Sb2AsPF (C2/m)

The starting structure is that of Sb2AsS2 (C2/m), with S replaced by equal parts of P and F in one ordered arrangement.

We optimised the atoms and lattice with plane-wave PBE+D3(BJ) in VASP, keeping the symmetry.

Computing times, on virtual CPUs of a shared server
Method | k-points | One run
PBE+D3(BJ) (VASP) | 8×8×3 | 5.5 min on 1 CPU
One run is the wall time to compute the 10-atom cell from scratch, at fixed geometry with those k-points, plus any analysis of its bands, orbitals and charges, which differs between methods.

A machine-learned potential finds that this structure, once disturbed, distorts and gains at least 9 meV per atom. The density of states is a broadened average over interpolated bands, and can be 20% or more from the value at the Fermi level itself. The formation energy's elemental references include orthorhombic P. The k-mesh alone can make changes of about 3% in the density of states, so its trend here is hardly resolved.

The crystal is monoclinic (C2/m). Its primitive cell in fractional coordinates:
a, b, c = 5.79, 5.79, 11.271 Å; α, β, γ = 113.96°, 113.96°, 39.54°
F 0.5705 0.5705 0.7286
F 0.4295 0.4295 0.2714
P 0.6683 0.6683 0.0853
P 0.3317 0.3317 0.9147
As 0.1138 0.1138 0.5009
As 0.8862 0.8862 0.4991
Sb 0.2636 0.2636 0.3195
Sb 0.7364 0.7364 0.6805
Sb 0.9084 0.9084 0.0878
Sb 0.0916 0.0916 0.9122

Method | Formation energy (eV/atom) | Volume per atom (Å³) | Density of states at E_F (states/eV per atom)
PBE+D3(BJ) | −0.455 | 21.70 | 0.16

It has no band gap in PBE+D3(BJ).